Relaxed structures from a DFT study of As on W's site in WO3 (P21/c)

They can include metastable forms and reference structures, such as a clean host or a free molecule. Learned potentials proposed many of the starting structures, and made any amorphous part.

A periodic cell (AsO120W39, charge +1), relaxed in r2SCAN:
160
Lattice="5.0934 -10.3897 7.7434 -10.3788 -5.1948 -7.7494 5.4774 -10.3897 -7.7316" pbc="T T T"
As -3.561 -14.535 -13.378
O -1.07 -16.511 -11.578
O -3.662 -14.703 -11.639
O -6.236 -11.411 -11.61
O 0.018 -18.376 -9.907
O -2.585 -17.985 -9.925
W -3.738 -14.173 -9.86
W 1.537 -14.172 -9.931
O -5.258 -13.2 -9.932
O 0.013 -13.173 -9.902
O -2.595 -12.798 -9.947
O -7.514 -10.191 -9.496
W -1.064 -21.97 -9.402
O -2.229 -20.588 -9.438
W -1.059 -16.79 -9.402
O -4.838 -15.779 -9.405
O 0.454 -15.771 -9.439
O -2.234 -15.392 -9.416
W -6.364 -11.58 -9.425
W -1.055 -11.56 -9.393
O -4.839 -10.586 -9.434
O -2.241 -10.191 -9.428
O 1.536 -19.151 -7.769
O -3.765 -13.915 -7.849
O 1.506 -13.935 -7.775
O -3.803 -8.744 -7.785
O -1.159 -22.361 -7.677
O -1.104 -17.177 -7.693
O -6.436 -11.985 -7.72
O -1.152 -11.991 -7.692
O 4.175 -11.957 -7.654
O -6.424 -6.808 -7.701
O 1.021 -23.705 -6.847
O -7.977 -5.346 -6.201
O -0.076 -20.537 -6.074
W 1.45 -19.574 -6.064
O -2.669 -15.728 -6.091
O 5.211 -15.381 -6.056
W -3.837 -14.355 -6.125
W 1.478 -14.295 -6.056
O -5.373 -10.164 -6.053
W 1.437 -9.173 -6.067
W -3.872 -9.149 -6.073
O -5.342 -4.977 -6.061
O 2.596 -20.996 -6.005
O 2.608 -15.745 -6.03
O -0.054 -15.345 -6.026
O -2.685 -10.527 -6.034
O 2.627 -10.538 -6.026
O -0.089 -10.172 -6.035
O 5.289 -10.191 -5.875
O 0.427 -23.093 -5.608
W -1.32 -22.057 -5.599
O -2.312 -18.322 -5.574
O -2.348 -13.147 -5.569
O 2.95 -13.121 -5.563
O -4.92 -12.76 -5.615
O -7.638 -7.948 -5.552
O -4.969 -7.558 -5.559
O 0.356 -7.568 -5.55
W -6.492 -6.544 -5.551
O 2.97 -18.363 -5.53
O 0.377 -17.953 -5.545
W -1.12 -16.928 -5.529
W 4.077 -16.931 -5.513
O 0.333 -12.751 -5.55
O 5.62 -12.812 -5.517
W -6.462 -11.78 -5.534
W -1.191 -11.749 -5.509
W 4.178 -11.698 -5.487
O 2.943 -7.96 -5.548
O -2.349 -7.928 -5.534
W -1.165 -6.563 -5.518
O 2.988 -23.68 -5.338
O -3.903 -14.625 -3.998
O 1.387 -19.783 -3.906
O 1.401 -14.576 -3.896
O 6.673 -14.604 -3.898
O -3.894 -9.391 -3.911
O 1.38 -9.417 -3.898
O -3.881 -4.183 -3.907
O 4.076 -21.732 -3.796
O -1.233 -16.524 -3.819
O 4.056 -16.529 -3.805
O -6.477 -11.393 -3.815
O -1.258 -11.384 -3.792
O 4.053 -11.374 -3.765
O -1.201 -6.142 -3.811
W -3.955 -14.246 -2.305
W 1.334 -19.367 -2.198
W 6.626 -19.36 -2.189
O -0.195 -18.365 -2.179
O 5.099 -18.37 -2.163
O -2.79 -17.971 -2.181
O 2.5 -17.98 -2.176
O 7.796 -17.982 -2.171
W 1.339 -14.177 -2.188
W 6.623 -14.18 -2.196
O -0.199 -13.188 -2.154
O 2.493 -12.783 -2.159
W -3.925 -8.986 -2.204
W 1.335 -8.992 -2.194
O -0.182 -7.984 -2.169
O -2.772 -7.594 -2.189
O 2.505 -7.605 -2.196
W 1.328 -3.776 -2.2
O -0.184 -2.762 -2.154
O -2.767 -2.381 -2.161
O -5.446 -13.216 -2.117
O 5.101 -13.184 -2.149
O -2.822 -12.848 -2.091
O 8.147 -20.569 -1.657
W -1.275 -16.776 -1.657
O 0.238 -15.769 -1.671
O 5.539 -15.773 -1.659
O 2.846 -15.389 -1.669
O -5.028 -10.586 -1.679
O 0.229 -10.595 -1.651
O -2.443 -10.218 -1.682
O 2.842 -10.194 -1.655
W -1.26 -6.382 -1.653
O 0.265 -5.378 -1.675
O -2.425 -4.992 -1.681
O 5.558 -20.968 -1.647
W 4.017 -16.773 -1.638
O -5.005 -15.738 -1.614
O -2.471 -15.373 -1.645
W -1.275 -11.611 -1.618
W 4.01 -11.584 -1.633
O 6.583 -19.146 -0.03
O 1.32 -13.933 -0.03
O 6.598 -13.924 -0.035
O 1.271 -8.752 -0.032
O 1.321 -3.569 -0.041
O 3.957 -17.189 0.067
O -1.358 -12.028 0.093
O 3.94 -11.997 0.074
O -1.326 -6.801 0.051
O 5.022 -10.145 1.64
O 2.446 -15.715 1.708
O 5.039 -15.34 1.693
W 1.247 -14.351 1.675
W 6.454 -14.206 1.689
O 2.403 -10.533 1.723
O -0.284 -10.197 1.707
W 1.159 -9.13 1.681
O 2.422 -5.364 1.711
W 1.245 -3.978 1.669
O 7.679 -15.717 1.756
O 2.774 -13.128 2.244
O 0.163 -12.761 2.187
O 5.447 -12.698 2.16
W -1.418 -11.843 2.246
W 3.835 -11.678 2.223
O 2.764 -7.965 2.186
O 0.159 -7.559 2.19
O 6.462 -14.546 3.829
O 1.195 -9.394 3.838
O 3.9 -11.291 3.936
W 3.822 -11.57 6.117

A periodic cell (AsO120W39, atomic moments summing to 0.8 μB), relaxed in r2SCAN:
160
Lattice="5.0934 -10.3897 7.7434 -10.3788 -5.1948 -7.7494 5.4774 -10.3897 -7.7316" pbc="T T T"
As -3.651 -14.383 -13.568
O -3.702 -14.625 -11.708
O -1.043 -16.539 -11.567
O -6.212 -11.442 -11.584
W -3.739 -14.2 -9.951
O 0.011 -18.386 -9.896
O -2.587 -17.996 -9.927
W 1.545 -14.19 -9.941
O -5.267 -13.225 -9.913
O 0.01 -13.196 -9.912
O -2.602 -12.805 -9.947
O -2.219 -20.599 -9.452
O -2.229 -15.395 -9.467
O -7.498 -10.205 -9.481
W -1.057 -21.987 -9.397
W -1.058 -16.794 -9.402
O -4.813 -15.804 -9.446
O 0.458 -15.788 -9.423
W -6.348 -11.602 -9.416
W -1.06 -11.594 -9.407
O -4.822 -10.608 -9.422
O -2.232 -10.202 -9.444
O 1.515 -19.15 -7.777
O -3.763 -13.982 -7.833
O 1.518 -13.952 -7.786
O -3.795 -8.756 -7.789
O -1.157 -22.385 -7.683
O -1.137 -17.169 -7.689
O -6.433 -12.006 -7.71
O -1.159 -12.002 -7.702
O 4.171 -11.986 -7.685
O -6.453 -6.808 -7.698
O -0.049 -20.604 -6.061
W 1.447 -19.566 -6.071
O 5.225 -15.397 -6.052
W -3.842 -14.358 -6.112
W 1.491 -14.316 -6.065
O -5.373 -10.183 -6.055
O -0.081 -10.18 -6.067
W 1.434 -9.177 -6.078
W -3.888 -9.137 -6.073
O -8.016 -5.345 -6.054
O -5.345 -4.995 -6.079
O 2.61 -20.97 -6.04
O -2.659 -15.731 -6.034
O 2.636 -15.735 -6.026
O -0.034 -15.364 -6.023
O -2.687 -10.522 -6.023
O 2.628 -10.537 -6.042
O 5.254 -10.161 -5.999
O 0.422 -23.256 -5.649
W -1.121 -22.215 -5.559
O 0.355 -17.982 -5.563
O -2.353 -13.146 -5.564
O 2.958 -13.103 -5.577
O -4.924 -12.778 -5.619
O 0.327 -12.763 -5.568
O -4.99 -7.565 -5.588
O 0.358 -7.586 -5.55
W -6.532 -6.523 -5.551
O 2.909 -23.627 -5.487
O 2.951 -18.36 -5.537
O -2.32 -18.324 -5.548
W 4.119 -16.967 -5.517
W -1.14 -16.933 -5.523
O 5.636 -12.808 -5.546
W -6.463 -11.791 -5.535
W -1.193 -11.752 -5.527
W 4.192 -11.696 -5.532
O -7.638 -7.969 -5.544
O 2.967 -7.976 -5.543
O -2.352 -7.936 -5.535
W -1.163 -6.573 -5.521
O 1.388 -19.799 -3.909
O -3.907 -14.582 -3.911
O 1.418 -14.58 -3.902
O 6.673 -14.621 -3.896
O -3.909 -9.392 -3.912
O 1.388 -9.419 -3.911
O -3.885 -4.213 -3.917
O 4.045 -21.78 -3.82
O 4.081 -16.561 -3.807
O -1.199 -16.538 -3.808
O -6.459 -11.42 -3.812
O -1.233 -11.367 -3.812
O 4.091 -11.37 -3.807
O -1.199 -6.154 -3.813
W 1.351 -19.392 -2.199
W 6.639 -19.384 -2.197
O -0.188 -18.391 -2.165
O 5.109 -18.391 -2.166
O -2.786 -17.982 -2.192
O 2.503 -17.996 -2.181
O 7.803 -17.997 -2.182
W -3.921 -14.224 -2.203
W 1.354 -14.186 -2.194
W 6.636 -14.196 -2.192
O -0.18 -13.196 -2.166
O -2.783 -12.806 -2.161
O 2.508 -12.79 -2.17
W -3.93 -8.993 -2.204
W 1.346 -9.004 -2.203
O -0.177 -7.999 -2.173
O -2.775 -7.6 -2.193
O 2.509 -7.61 -2.193
W 1.348 -3.797 -2.201
O -0.184 -2.815 -2.166
O -2.776 -2.403 -2.193
O -5.441 -13.22 -2.063
O 5.105 -13.208 -2.149
O 5.55 -20.987 -1.672
O 8.154 -20.59 -1.682
W -1.249 -16.799 -1.659
O -5.006 -15.806 -1.688
O 0.262 -15.788 -1.662
O 5.552 -15.796 -1.654
O -2.423 -15.386 -1.669
O 2.863 -15.401 -1.682
W -1.265 -11.605 -1.652
W 4.031 -11.597 -1.657
O -5.017 -10.596 -1.674
O 0.259 -10.605 -1.678
O -2.424 -10.202 -1.69
O 2.871 -10.2 -1.688
W -1.25 -6.398 -1.658
O 0.275 -5.402 -1.666
O -2.418 -5.006 -1.695
W 4.031 -16.793 -1.646
O 6.597 -19.148 -0.042
O 6.652 -13.99 -0.029
O 1.325 -13.944 -0.041
O 1.291 -8.79 -0.041
O -1.331 -6.816 0.047
O 1.336 -3.588 -0.042
O 3.958 -17.21 0.059
O -3.86 -14.009 0.128
O -1.343 -12.02 0.057
O 3.972 -11.996 0.054
O 2.445 -15.737 1.697
O 5.058 -15.389 1.688
W 1.249 -14.368 1.663
W 6.575 -14.379 1.685
O 2.428 -10.565 1.702
O -0.271 -10.23 1.706
O 5.032 -10.181 1.676
W 1.223 -9.207 1.669
O 2.428 -5.381 1.721
W 1.256 -3.985 1.67
O 7.754 -15.765 1.766
O 2.76 -13.149 2.204
O 0.131 -12.805 2.18
O 5.455 -12.79 2.169
W -1.414 -11.833 2.207
W 3.939 -11.778 2.213
O 2.761 -7.981 2.19
O 0.154 -7.603 2.178
O 6.487 -14.594 3.834
O 1.203 -9.414 3.828
O 3.906 -11.357 3.921
W 3.839 -11.594 6.082

A periodic cell (AsO120W39, charge +2, atomic moments summing to 0.9 μB), relaxed in r2SCAN:
160
Lattice="5.0934 -10.3897 7.7434 -10.3788 -5.1948 -7.7494 5.4774 -10.3897 -7.7316" pbc="T T T"
As -3.333 -14.193 -13.143
O -3.805 -14.756 -11.593
O -6.248 -11.356 -11.55
O -0.962 -16.57 -11.513
O -2.591 -12.814 -9.99
O 0.025 -18.387 -9.857
O -2.576 -17.998 -9.926
W 1.543 -14.179 -9.919
O -5.262 -13.18 -9.87
O 0.015 -13.173 -9.89
W -3.754 -14.154 -9.764
O -2.242 -10.21 -9.469
W -1.045 -21.976 -9.376
O -2.222 -20.607 -9.417
W -1.056 -16.796 -9.374
O -4.861 -15.781 -9.381
O 0.448 -15.767 -9.364
O -2.24 -15.407 -9.423
W -6.377 -11.552 -9.395
W -1.035 -11.561 -9.401
O -4.844 -10.571 -9.384
O 0.468 -10.564 -9.361
O -7.525 -10.169 -9.449
O 1.556 -19.163 -7.767
O 1.525 -13.957 -7.753
O -3.74 -13.916 -7.813
O -3.735 -8.732 -7.784
O -1.061 -22.432 -7.671
O -1.175 -17.232 -7.673
O -6.468 -11.983 -7.695
O -1.175 -11.995 -7.704
O -6.533 -6.731 -7.673
O 4.166 -11.915 -7.648
O 0.865 -24.956 -7.076
O -0.022 -20.616 -6.06
W 1.483 -19.557 -6.061
O -2.711 -15.773 -6.065
O -0.154 -15.398 -6.136
W -3.859 -14.392 -6.066
W 1.353 -14.433 -6.069
O -5.346 -10.157 -6.094
O 0.065 -10.247 -6.097
W -3.832 -9.099 -6.073
W 1.462 -9.109 -6.07
O 2.629 -20.971 -6.002
O 2.552 -15.792 -6.014
O 5.176 -15.32 -6.029
O -2.631 -10.494 -6.021
O 2.838 -10.46 -6.036
O -5.345 -4.964 -6.049
O -7.976 -5.278 -5.854
O 0.354 -17.981 -5.572
O -2.35 -13.144 -5.559
O -4.946 -12.76 -5.603
O 0.337 -12.809 -5.572
O 5.637 -12.641 -5.644
O -4.963 -7.551 -5.622
O 0.377 -7.604 -5.595
W -1.057 -22.193 -5.5
O -2.335 -18.381 -5.486
O 2.972 -18.366 -5.527
W -1.176 -17.007 -5.523
W 4.127 -16.946 -5.514
W 3.972 -11.886 -5.509
W -1.181 -11.769 -5.542
W -6.409 -11.679 -5.543
O -7.645 -7.93 -5.518
O -2.329 -7.935 -5.508
O 3.019 -7.947 -5.521
W -6.511 -6.519 -5.502
W -1.172 -6.538 -5.529
O 3.08 -23.552 -5.417
O 0.488 -23.234 -5.378
O 2.93 -13.28 -5.404
O -3.92 -14.623 -4.028
O 1.354 -19.779 -3.905
O 1.294 -14.656 -3.91
O 6.64 -14.56 -3.901
O -3.927 -9.379 -3.926
O 1.409 -9.405 -3.926
O -3.9 -4.182 -3.897
O 4.175 -21.685 -3.809
O -1.199 -16.541 -3.831
O 4.079 -16.549 -3.805
O -1.186 -11.357 -3.837
O 4.084 -11.373 -3.826
O -6.453 -11.315 -3.832
O -1.154 -6.152 -3.822
W -3.946 -14.186 -2.318
W 1.333 -19.367 -2.197
W 6.644 -19.348 -2.203
O -2.802 -17.974 -2.205
O 2.504 -17.992 -2.196
O 7.804 -17.967 -2.201
W 1.326 -14.207 -2.209
W 6.634 -14.182 -2.184
O -5.469 -13.19 -2.232
O -0.192 -13.189 -2.151
O -2.794 -12.798 -2.238
O 2.498 -12.822 -2.23
W -3.923 -8.989 -2.214
W 1.36 -8.985 -2.22
O -0.167 -7.989 -2.162
O -2.763 -7.597 -2.204
O 2.519 -7.591 -2.21
W 1.319 -3.781 -2.2
O -0.198 -18.364 -2.122
O 5.107 -18.378 -2.148
O 5.11 -13.19 -2.122
O -0.203 -2.788 -2.138
O -2.774 -2.385 -2.148
O -2.458 -15.368 -1.755
O 8.156 -20.564 -1.698
O -5.022 -15.753 -1.725
O 5.54 -15.78 -1.653
O 2.839 -15.403 -1.698
W -1.247 -11.589 -1.659
W 4.006 -11.604 -1.657
O -5.006 -10.592 -1.672
O 0.255 -10.575 -1.672
O -2.425 -10.206 -1.724
O 2.84 -10.21 -1.704
O 0.266 -5.387 -1.654
O -2.419 -5.003 -1.707
W -1.294 -16.774 -1.642
W 4.022 -16.779 -1.646
O 0.226 -15.776 -1.633
W -1.252 -6.394 -1.647
O -3.868 -13.817 -0.144
O 6.667 -19.117 -0.033
O 1.338 -13.961 -0.039
O 6.667 -13.99 -0.018
O 3.905 -12.012 0.049
O 1.367 -8.726 -0.039
O 1.322 -3.558 -0.038
O 3.935 -17.199 0.06
O -1.333 -11.979 0.056
O -1.339 -6.792 0.06
O 5.002 -10.163 1.619
O 2.441 -15.744 1.736
O 5.051 -15.399 1.667
W 1.246 -14.351 1.668
W 6.585 -14.417 1.683
O 2.416 -10.548 1.706
O -0.256 -10.109 1.695
W 1.373 -9.083 1.675
O 2.398 -5.326 1.729
W 1.23 -3.929 1.676
O 7.769 -15.78 1.753
O 5.466 -12.78 2.142
O 2.781 -13.17 2.219
O 0.218 -12.723 2.152
W 3.947 -11.803 2.207
W -1.222 -11.605 2.198
O 2.776 -7.927 2.212
O 0.171 -7.544 2.169
O 6.442 -14.597 3.837
O 1.194 -9.386 3.825
O 3.912 -11.363 3.912
W 3.832 -11.564 6.091

A periodic cell (AsO120W39, charge -3), relaxed in r2SCAN:
160
Lattice="5.0934 -10.3897 7.7434 -10.3788 -5.1948 -7.7494 5.4774 -10.3897 -7.7316" pbc="T T T"
As -3.488 -14.379 -13.924
O -1.096 -16.512 -11.588
O -6.437 -11.327 -11.536
O -3.688 -14.849 -11.447
O -0.008 -18.399 -9.952
W 1.531 -14.199 -9.962
O -2.602 -17.976 -9.943
W -3.769 -14.211 -9.862
O -5.305 -13.197 -9.931
O -0.004 -13.215 -9.916
O -2.598 -12.799 -9.926
O 0.465 -15.815 -9.459
O -4.836 -10.602 -9.454
W -1.081 -21.988 -9.395
O -2.242 -20.581 -9.412
W -1.077 -16.782 -9.41
W -6.363 -11.602 -9.416
W -1.096 -11.617 -9.421
O -7.531 -10.198 -9.394
O -2.234 -10.202 -9.445
O -4.851 -15.795 -9.27
O -2.208 -15.384 -9.306
O 1.496 -19.163 -7.798
O 1.509 -13.966 -7.81
O -3.805 -8.759 -7.822
O -1.122 -22.386 -7.687
O -1.085 -17.234 -7.71
O -3.784 -13.921 -7.696
O 4.104 -12.108 -7.726
O -6.4 -12.01 -7.699
O -1.155 -11.997 -7.704
O -6.356 -6.887 -7.741
O -7.902 -5.498 -6.278
O 4.993 -10.244 -6.214
O 2.572 -21.008 -6.06
O -0.133 -20.491 -6.059
W 1.425 -19.584 -6.087
O 2.58 -15.801 -6.058
O 5.187 -15.38 -6.059
W 1.519 -14.295 -6.079
O -5.38 -10.167 -6.067
O -0.124 -10.128 -6.051
W 1.454 -9.184 -6.073
W -3.887 -9.106 -6.095
O -2.68 -15.759 -6.029
O -0.079 -15.363 -6.043
W -3.838 -14.372 -5.989
O 2.483 -10.656 -6.021
O -2.704 -10.532 -6.046
O 3.166 -23.664 -5.656
O 2.984 -18.406 -5.56
O -2.305 -18.335 -5.596
O 0.406 -17.959 -5.553
W -1.097 -16.918 -5.551
O 2.927 -13.196 -5.579
O 0.315 -12.761 -5.604
O 2.978 -8.03 -5.572
O -2.323 -7.942 -5.583
O -4.93 -7.564 -5.594
O 0.363 -7.551 -5.579
W -6.549 -6.551 -5.577
O 0.387 -22.92 -5.451
W -1.169 -22.162 -5.502
W 4.09 -16.972 -5.543
O -2.348 -13.132 -5.505
O -4.946 -12.757 -5.506
O 5.65 -12.8 -5.54
W -6.458 -11.757 -5.532
W -1.193 -11.722 -5.544
W 4.199 -11.665 -5.542
O -7.597 -8.035 -5.537
W -1.154 -6.545 -5.543
O 1.419 -19.825 -3.934
O 1.383 -14.609 -3.924
O 6.678 -14.627 -3.902
O -3.889 -9.4 -3.932
O 1.388 -9.387 -3.918
O -3.905 -4.22 -3.939
O 4.051 -21.781 -3.834
O -1.186 -16.566 -3.83
O 4.056 -16.567 -3.828
O -3.886 -14.615 -3.847
O -6.545 -11.331 -3.825
O -1.192 -11.316 -3.83
O 4.113 -11.306 -3.798
O -1.219 -6.164 -3.821
W 1.346 -19.399 -2.228
W 6.631 -19.409 -2.191
O -0.178 -18.414 -2.242
O 5.103 -18.398 -2.167
O -2.78 -17.998 -2.202
O 2.501 -17.994 -2.194
O 7.78 -17.995 -2.159
W 1.337 -14.19 -2.218
W 6.626 -14.188 -2.2
O -5.49 -13.181 -2.187
O -0.194 -13.201 -2.196
O 5.095 -13.19 -2.188
O -2.775 -12.759 -2.243
O 2.493 -12.795 -2.216
W -3.957 -8.992 -2.225
W 1.332 -9.002 -2.204
O -0.206 -8.012 -2.179
O -2.804 -7.589 -2.196
O 2.477 -7.596 -2.16
W 1.359 -3.808 -2.215
O -0.185 -2.822 -2.214
O -2.8 -2.415 -2.237
W -3.944 -14.158 -2.104
O 5.53 -21 -1.706
O 8.134 -20.611 -1.687
W -1.238 -16.798 -1.688
W 4.022 -16.793 -1.673
O -5.04 -15.809 -1.659
O 0.296 -15.807 -1.689
O 5.547 -15.793 -1.692
O -2.383 -15.418 -1.717
O 2.872 -15.391 -1.71
W -1.274 -11.588 -1.697
W 4.017 -11.593 -1.66
O -5.028 -10.597 -1.707
O 0.271 -10.599 -1.702
O -2.422 -10.183 -1.707
O 2.852 -10.196 -1.699
W -1.267 -6.402 -1.678
O 0.26 -5.411 -1.695
O -2.421 -5 -1.705
O -3.839 -13.956 -0.152
O 1.321 -13.947 -0.071
O 6.572 -13.92 -0.066
O 1.307 -8.759 -0.056
O 1.288 -3.559 -0.053
O 6.6 -19.182 -0.05
O 3.965 -17.184 0.039
O -1.308 -11.979 0.013
O 3.902 -12.036 0.044
O -1.332 -6.815 0.032
O 7.674 -15.74 1.634
W 1.242 -14.349 1.646
W 6.568 -14.33 1.65
O 2.429 -15.738 1.681
O -0.247 -15.364 1.669
O 5.021 -15.333 1.707
O 2.4 -10.562 1.693
O -0.282 -10.15 1.663
O 4.999 -10.161 1.712
W 1.242 -9.16 1.657
O 2.388 -5.387 1.668
W 1.231 -3.98 1.655
O 0.249 -12.713 2.149
O 2.793 -13.176 2.208
O 5.463 -12.738 2.185
W -1.35 -11.783 2.177
W 3.924 -11.767 2.214
O 2.765 -7.967 2.185
O 0.168 -7.563 2.16
O 6.523 -14.608 3.821
O 1.203 -9.4 3.821
O 3.872 -11.349 3.922
W 3.837 -11.621 6.07

A periodic cell (AsO120W39, charge -2, atomic moments summing to 1 μB), relaxed in r2SCAN:
160
Lattice="5.0934 -10.3897 7.7434 -10.3788 -5.1948 -7.7494 5.4774 -10.3897 -7.7316" pbc="T T T"
As -3.638 -14.358 -13.842
O -3.691 -14.611 -11.686
O -1.045 -16.541 -11.571
O -6.223 -11.441 -11.589
W -3.736 -14.272 -9.97
O 0.038 -18.366 -9.886
O -2.578 -18.004 -9.916
W 1.547 -14.254 -9.938
O -5.248 -13.203 -9.885
O 0.027 -13.193 -9.899
O -2.597 -12.816 -9.891
O -2.236 -15.404 -9.45
O -7.505 -10.222 -9.476
W -1.073 -22.05 -9.407
O -2.242 -20.603 -9.441
W -1.08 -16.849 -9.404
O -4.84 -15.787 -9.44
O 0.429 -15.779 -9.43
W -6.356 -11.671 -9.411
W -1.095 -11.666 -9.404
O -4.846 -10.594 -9.441
O -2.237 -10.216 -9.449
O 1.518 -19.152 -7.775
O 1.509 -13.956 -7.777
O -3.787 -8.766 -7.785
O -1.132 -22.406 -7.684
O -1.14 -17.18 -7.68
O -3.779 -13.996 -7.732
O -6.407 -12.017 -7.688
O -1.156 -12.006 -7.682
O 4.151 -12.023 -7.677
O -6.442 -6.833 -7.69
O 2.608 -20.979 -6.057
O -0.043 -20.615 -6.063
W 1.451 -19.565 -6.07
W 1.495 -14.299 -6.055
O -5.369 -10.191 -6.054
O -0.071 -10.177 -6.054
O 5.271 -10.162 -6.05
W 1.443 -9.176 -6.075
W -3.902 -9.113 -6.066
O -5.35 -5.001 -6.077
O -2.667 -15.751 -5.978
O 2.624 -15.74 -6.03
O -0.04 -15.367 -6.013
O 5.214 -15.386 -6.05
W -3.846 -14.365 -6.021
O -2.682 -10.521 -6.012
O 2.634 -10.54 -6.048
O -8.018 -5.369 -6.041
O 2.896 -23.655 -5.597
O 0.423 -23.276 -5.612
W -1.09 -22.235 -5.557
O 0.364 -17.991 -5.571
O 2.959 -13.106 -5.569
O 0.319 -12.764 -5.571
O 2.975 -7.981 -5.558
O -4.984 -7.572 -5.593
W -6.56 -6.508 -5.558
O 2.957 -18.366 -5.544
O -2.313 -18.337 -5.547
W 4.118 -16.96 -5.523
W -1.132 -16.929 -5.522
O -2.351 -13.148 -5.511
O -4.932 -12.778 -5.53
O 5.646 -12.801 -5.546
W -6.468 -11.788 -5.53
W -1.207 -11.737 -5.522
W 4.206 -11.687 -5.542
O -7.63 -7.989 -5.54
O -2.339 -7.938 -5.539
O 0.371 -7.583 -5.544
W -1.151 -6.569 -5.525
O 1.402 -19.814 -3.921
O 1.42 -14.593 -3.904
O 6.679 -14.628 -3.903
O -3.903 -9.399 -3.915
O 1.406 -9.418 -3.918
O -3.889 -4.234 -3.926
O 3.994 -21.833 -3.843
O -1.174 -16.571 -3.805
O 4.068 -16.561 -3.814
O -3.893 -14.598 -3.805
O -6.528 -11.367 -3.825
O 4.102 -11.354 -3.82
O -1.217 -11.34 -3.811
O -1.203 -6.15 -3.819
W 1.356 -19.45 -2.199
W 6.64 -19.448 -2.191
O -0.152 -18.39 -2.162
O 5.127 -18.377 -2.163
O -2.768 -18.003 -2.183
O 2.513 -18.007 -2.168
O 7.789 -18.006 -2.157
W 6.651 -14.26 -2.186
W 1.361 -14.246 -2.185
O -0.149 -13.176 -2.163
O -2.767 -12.779 -2.152
O 2.523 -12.805 -2.156
W 1.354 -9.066 -2.196
W -3.923 -9.048 -2.198
O -0.15 -7.979 -2.169
O -2.769 -7.606 -2.184
O 2.517 -7.618 -2.159
W 1.368 -3.859 -2.195
O -0.151 -2.802 -2.155
O -2.783 -2.429 -2.181
W -3.929 -14.238 -2.067
O -5.455 -13.165 -2.146
O 5.137 -13.184 -2.135
O 5.507 -20.981 -1.717
O 8.129 -20.614 -1.689
W 4.014 -16.851 -1.653
W -1.263 -16.845 -1.661
O -5.063 -15.793 -1.673
O 0.256 -15.782 -1.674
O 5.521 -15.778 -1.675
O -2.397 -15.412 -1.695
O 2.861 -15.409 -1.682
W -1.284 -11.655 -1.671
W 4.019 -11.658 -1.657
O -5.054 -10.57 -1.698
O 0.243 -10.579 -1.699
O -2.425 -10.196 -1.692
O 2.867 -10.211 -1.701
W -1.265 -6.454 -1.665
O 0.246 -5.386 -1.68
O -2.43 -5.018 -1.698
O 6.587 -19.163 -0.042
O -3.947 -13.969 -0.031
O 1.32 -13.95 -0.039
O 6.647 -13.98 -0.021
O 1.287 -8.799 -0.032
O 1.338 -3.584 -0.042
O 3.972 -17.221 0.064
O -1.32 -12.02 0.051
O 3.973 -11.995 0.068
O -1.329 -6.824 0.051
O 7.759 -15.776 1.739
O 2.443 -15.747 1.685
O 5.06 -15.387 1.693
W 1.252 -14.377 1.665
W 6.598 -14.391 1.688
O 2.412 -10.577 1.706
O -0.284 -10.234 1.719
W 1.22 -9.214 1.676
O 2.412 -5.393 1.691
W 1.261 -3.986 1.666
O 5.013 -10.183 1.75
O 2.752 -13.162 2.196
O 0.123 -12.817 2.18
O 5.45 -12.797 2.19
W -1.425 -11.848 2.18
W 3.943 -11.789 2.226
O 2.76 -7.986 2.186
O 0.153 -7.597 2.179
O 6.501 -14.615 3.83
O 1.207 -9.417 3.82
O 3.874 -11.389 3.935
W 3.822 -11.659 6.08

A periodic cell (AsO48W15, charge +3), relaxed in HSE06:
64
Lattice="0 -10.3897 0 10.5708 0 0.0118 5.0934 -5.1948 7.7434" pbc="T T T"
O 9.399 -6.781 0.019
O 9.158 -1.56 0.042
O 3.972 -1.404 0.135
O 6.677 -3.444 0.204
As 1.593 -8.558 1.513
O 5.094 -4.893 1.644
O 7.639 -10.588 1.737
W 6.377 -9.003 1.663
W 1.12 -3.834 1.658
O 10.398 -10.354 1.819
O 4.962 -10.155 1.811
O 7.772 -5.494 1.782
O 2.466 -5.346 1.779
O 10.419 -5.183 1.782
O 1.975 -10.212 2.035
O 8.153 -8.068 1.997
O 3.054 -7.971 2.018
O 5.535 -7.465 2.017
O 2.698 -2.666 2.022
O 10.555 -2.521 2.005
W 8.987 -11.661 2.144
W 3.938 -6.262 2.147
W 6.715 -4.128 2.142
W 4.034 -11.837 2.233
W 9.319 -6.712 2.18
O 8.035 -2.882 2.286
O 10.94 -7.799 2.36
O 5.444 -2.442 2.383
O 11.412 -10.57 2.774
O 6.527 -9.241 3.784
O 11.82 -4.086 3.791
O 3.732 -11.403 3.899
O 9.146 -11.417 3.853
O 9.177 -6.411 3.871
O 3.99 -6.153 3.875
O 6.503 -4.36 3.914
O 4.95 -13.15 5.499
O 7.633 -12.824 5.496
W 6.583 -9.084 5.521
W 11.86 -3.906 5.521
O 10.248 -13.157 5.595
O 4.951 -7.953 5.636
O 12.87 -7.694 5.562
W 6.43 -14.096 5.728
O 12.916 -12.842 5.669
O 7.621 -7.612 5.68
O 10.212 -7.979 5.779
O 5.268 -10.534 5.889
O 10.663 -10.484 5.884
O 7.92 -10.267 5.873
O 10.54 -5.352 5.924
O 13.171 -5.12 5.899
W 9.285 -11.667 5.977
O 7.886 -5.023 6.039
W 14.363 -11.55 6.062
O 13.146 -10.224 6.119
W 14.523 -6.501 6.072
W 9.075 -6.365 6.136
W 11.712 -8.865 6.222
O 5.284 -5.308 6.159
O 6.445 -13.711 7.636
O 11.61 -14.096 7.68
O 9.121 -11.832 7.696
O 6.365 -8.919 7.675
